Crystal record: MnZn4S5 (P63mc)

This crystal was modelled from MnZn4S5 (P3m1) by rearranging the Mn and Zn atoms into a pattern of space group P63mc.

How was it computed?
We optimised the atoms and lattice with plane-wave PBE in GPAW, keeping the symmetry. We then ran PBE+U (VASP; U = 3.9 eV on Mn d, U = 7.5 eV on Zn d) on the result. For comparison we relaxed it with the machine-learned potential SevenNet-0.

Computing times, on virtual CPUs of a shared server
Method | k-points | One run
PBE (GPAW) | 6×6×1 | 13 min on 8 CPUs
PBE+U (VASP) | 6×6×1 | not given
SevenNet-0 | n/a | under 1 s on 1 CPU
One run is the wall time to compute the 20-atom cell from scratch, at fixed geometry with those k-points, plus any analysis of its bands, orbitals and charges, which differs between methods.

The formation energy's elemental references include antiferromagnetic fcc Mn and the S8 molecule. The spins were started parallel, and another order may lie lower.

Where are the atoms?
The crystal is hexagonal, P63mc (No. 186), with a = 3.866 Å, c = 31.744 Å. Its sites are S 2b (1/3, 2/3, 0.0288), 2b (1/3, 2/3, 0.2270), 2b (1/3, 2/3, 0.4298), 2b (2/3, 1/3, 0.1277), 2b (2/3, 1/3, 0.3311); Mn 2b (1/3, 2/3, 0.3028); Zn 2b (2/3, 1/3, 0.0042), 2b (1/3, 2/3, 0.1031), 2b (2/3, 1/3, 0.2020), 2b (2/3, 1/3, 0.4053).

What does the calculation predict?
Property | PBE | PBE+U | SevenNet-0
Band gap (eV) | 0.47 | 1.56 | n/a
Formation energy (eV/atom) | −0.752 | n/a | −0.758
Spin moment per atom (μB) | 0.50 | 0.50 | n/a
Volume per atom (Å³) | 20.55 | n/a | 20.60
Bulk modulus (GPa) | n/a | n/a | 65
Harmonic-mean electron mass (m_e) | 2.487 | 0.189 | n/a

In PBE the valence edge is mainly Mn d and S p; the conduction edge is mainly Mn d. mBJ in the program VASP has no result, as it failed a test of convergence.

What is known of its stability?
At 0 K, SevenNet-0 finds no imaginary vibration in a supercell of 80 atoms.